Crystal record: GeZrO3 (Pnma)

This crystal was derived from PbZrO3 (Amm2) by relaxing it anew from a structure of space group Pnma, then replacing Pb by Ge.

We optimised the atoms and lattice with plane-wave PBEsol in Quantum ESPRESSO, keeping the symmetry. We then ran the hybrid HSE06@PBE (GPAW) on the result. For comparison we relaxed it with the machine-learned potential MACE-MPA-0.

Computing times, on virtual CPUs of a shared server
Method | k-points | One run
PBEsol (Quantum ESPRESSO) | 4×3×4 | 2.8 min on 4 CPUs
r2SCAN (VASP) | 4×3×4 | not given
HSE06@PBE (GPAW) | 2×2×2 | not given
MACE-MPA-0 | n/a | under 1 s on 1 CPU
One run is the wall time to compute the 20-atom cell from scratch, at fixed geometry with those k-points, plus any analysis of its bands, orbitals and charges, which differs between methods.

Method | Band gap (eV) | Formation energy (eV/atom) | Volume per atom (Å³) | Bulk modulus (GPa)
PBEsol | 2.08 | −2.413 | 12.45 | n/a
HSE06@PBE | 3.32 | n/a | n/a | n/a
MACE-MPA-0 | n/a | −2.418 | 12.94 | 132

In PBEsol the gap is indirect; the valence edge is mainly O p and Ge s; the conduction edge is mainly Zr d.

At 0 K, MACE-MPA-0 finds no imaginary vibration in a supercell of 80 atoms.

The crystal is orthorhombic (Pnma). Its primitive cell in extended XYZ format, in Å:
20
Lattice="0 5.8118 0 7.8941 0 0 0 0 -5.4259" pbc="T T T"
O 5.921 0.136 -0.734
O 0.481 1.825 -0.934
O 3.466 1.825 -0.934
O 0.481 4.731 -1.779
O 3.466 4.731 -1.779
O 5.921 3.042 -1.979
O 1.974 2.77 -3.447
O 4.428 1.081 -3.647
O 7.413 1.081 -3.647
O 4.428 3.987 -4.492
O 7.413 3.987 -4.492
O 1.974 5.676 -4.692
Zr 0 0 0
Zr 3.947 0 0
Zr 0 2.906 -2.713
Zr 3.947 2.906 -2.713
Ge 1.974 3.016 -0.07
Ge 1.974 0.111 -2.643
Ge 5.921 5.701 -2.783
Ge 5.921 2.795 -5.356